Orthorhombic ZrPbSi2O8 from first principles

This crystal was derived from SnGeSi2O8 (Pmmm; itself made from SiO2 by substitution) by replacing Ge by Pb, then replacing Sn by Zr.

We optimised the atoms and lattice with plane-wave PBE in VASP, keeping the symmetry. For comparison we relaxed it with the machine-learned potential SevenNet-l3i5.

Computing times, on virtual CPUs of a shared server
Method | k-points | One run
PBE (VASP) | 11×5×5 | 5.2 min on 1 CPU
SevenNet-l3i5 | n/a | 1.1 s on 1 CPU
One run is the wall time to compute the 12-atom cell from scratch, at fixed geometry with those k-points, plus any analysis of its bands, orbitals and charges, which differs between methods.

A machine-learned potential finds that this structure, once disturbed, distorts and gains at least 182 meV per atom. Spin-orbit coupling is left out of the properties listed below, though the crystal holds Pb.

data_ZrPbSi2O8
_symmetry_space_group_name_H-M 'Pmmm'
_symmetry_Int_Tables_number 47
_cell_length_a 3.017
_cell_length_b 6.587
_cell_length_c 6.734
_cell_angle_alpha 90
_cell_angle_beta 90
_cell_angle_gamma 90
loop_
_atom_site_label
_atom_site_fract_x
_atom_site_fract_y
_atom_site_fract_z
O1 0 0.2694 0
O2 0.5 0.5 0.3061
O3 0 0.1728 0.5
O4 0.5 0 0.1863
Si1 0 0 0
Si2 0.5 0 0.5
Pb1 0.5 0.5 0
Zr1 0 0.5 0.5

Zr has 6 O at 1.99 to 2.16 Å; Si has 6 O at 1.77 to 2.11 Å; Pb has 6 O at 2.06 to 2.14 Å.

At 0 K, SevenNet-l3i5 finds it unstable, with imaginary vibration at the zone centre (down to 323i cm⁻¹).

Band gap (eV): PBE gives 0.23
Formation energy (eV/atom): PBE gives −2.025
Volume per atom (Å³): PBE gives 11.15, SevenNet-l3i5 gives 11.20
Bulk modulus (GPa): SevenNet-l3i5 gives 176

The PBE gap is so narrow that the bands may be crossed or inverted.